Computed properties of W8Hg (I4/mmm)

W8Hg was built from Ta8Au (I4/mmm) by replacing Au by Hg, then replacing Ta by W.

We optimised the atoms and lattice with plane-wave r2SCAN in our DFT code, keeping the symmetry. For comparison we relaxed it with the hybrid HSE06 (our DFT code), PBEsol (our DFT code) and r2SCAN+SOC (our DFT code).

Computing times, on virtual CPUs of a shared AMD EPYC server
Method | k-points | One run
r2SCAN (our DFT code) | 9×9×9 | 99 s on 1 CPU
PBEsol (our DFT code) | 9×9×9 | 66 s on 1 CPU
mTASK (VASP) | 9×9×9 | not given
r2SCAN+SOC (our DFT code) | 9×9×9 | 1.9 min on 2 CPUs
HSE06 (our DFT code) | 9×9×9 | 50 s on 16 CPUs
HSE12s (our DFT code) | 9×9×9 | 57 s on 16 CPUs
One run is the wall time to compute the 9-atom cell from scratch, at fixed geometry with those k-points, plus any analysis of its bands, orbitals and charges, which differs between methods.

HSE06 tends to make a metal's bands too wide and its moments too large, so a GGA is often nearer to measurement. The density of states is a broadened average over interpolated bands, and can be 20% or more from the value at the Fermi level itself.

The crystal is tetragonal (I4/mmm). Its primitive cell in POSCAR format:
W8Hg
1.0
0 0 -3.1817
4.8132 -4.8132 -1.5909
-4.8132 -4.8132 1.5909
W Hg
8 1
Direct
0.6739 0 0.3478
0.3261 0 0.6522
0.3261 0.3478 0
0.6739 0.6522 0
0.6656 0.3344 0.6656
0.3344 0.6656 0.3344
0 0.6656 0.6656
0 0.3344 0.3344
0 0 0

Property | Method and value
Formation energy (eV/atom) | r2SCAN gives 0.324, HSE06 gives 0.337, PBEsol gives 0.285, r2SCAN+SOC gives 0.304
Volume per atom (Å³) | r2SCAN gives 16.38, HSE06 gives 16.29, PBEsol gives 16.13, r2SCAN+SOC gives 16.37
Bulk modulus (GPa) | PBEsol gives 279
Density of states at E_F (states/eV per atom) | r2SCAN gives 0.69, HSE06 gives 0.55, PBEsol gives 0.76, r2SCAN+SOC gives 0.53
Shear modulus (GPa) | PBEsol gives 86
Highest phonon at Γ (cm⁻¹) | r2SCAN gives 217, PBEsol gives 213

It has no band gap in r2SCAN, and the states at the Fermi level are mainly W d. It has none in HSE06 or HSE12s either.

At 0 K, r2SCAN finds no imaginary vibration at the zone centre. In r2SCAN it is unstable against its elements.